Computed properties of Li2AlGaO4 (C2221)

This crystal was modelled from LiAlO2 (P41212) by replacing 50% of the Al by Ga in an ordered pattern.

The geometry is from PBE (VASP, 520 eV cutoff) under symmetry constraints. Single-point runs followed with the hybrid HSE06@PBE (GPAW) and r2SCAN (GPAW). Values from the machine-learned potential MACE-MPA-0 follow a separate relaxation.

Computing times, on virtual CPUs of a shared server
Method | k-points | One run
PBE (VASP) | 5×5×4 | not given
r2SCAN (GPAW) | 5×5×4 | 6.2 min on 6 CPUs
HSE06@PBE (GPAW) | 3×3×3 | 2.2 min on 4 CPUs
MACE-MPA-0 | n/a | 1.4 s on 1 CPU
One run is the wall time to compute the 16-atom cell from scratch, at fixed geometry with those k-points, plus any analysis of its bands, orbitals and charges, which differs between methods.

{"space_group": "C2221 (No. 20)", "abc_angstrom": [7.457, 7.528, 6.362], "angles": [90, 90, 90], "sites": [["Li", "4a", 0.684, 0, 0], ["Li", "4b", 0, 0.186, 0.25], ["O", "8c", 0.4776, 0.1823, 0.0126], ["O", "8c", 0.1898, 0.0123, 0.7704], ["Ga", "4b", 0, 0.1759, 0.75], ["Al", "4a", 0.3243, 0, 0]]}

Li has 4 O at 1.95 to 2.06 Å; Al has 4 O at 1.77 to 1.79 Å; Ga has 4 O at 1.86 to 1.88 Å.

Property | Method and value
Band gap (eV) | PBE gives 3.84, HSE06@PBE gives 5.52, r2SCAN gives 4.47
Formation energy (eV/atom) | PBE gives −2.387, MACE-MPA-0 gives −2.511
Volume per atom (Å³) | PBE gives 11.16, MACE-MPA-0 gives 11.32
Bulk modulus (GPa) | MACE-MPA-0 gives 89
Harmonic-mean electron mass (m_e) | PBE gives 0.451, r2SCAN gives 0.455
Harmonic-mean hole mass (m_e) | PBE gives 2.77, r2SCAN gives 2.74

In PBE the gap is direct; the valence edge is mainly O p.

At 0 K, MACE-MPA-0 finds no imaginary vibration in a supercell of 64 atoms. Its PBE energy of mixing from LiAlO2 and LiGaO2 in the P41212 structure is +4 meV/atom.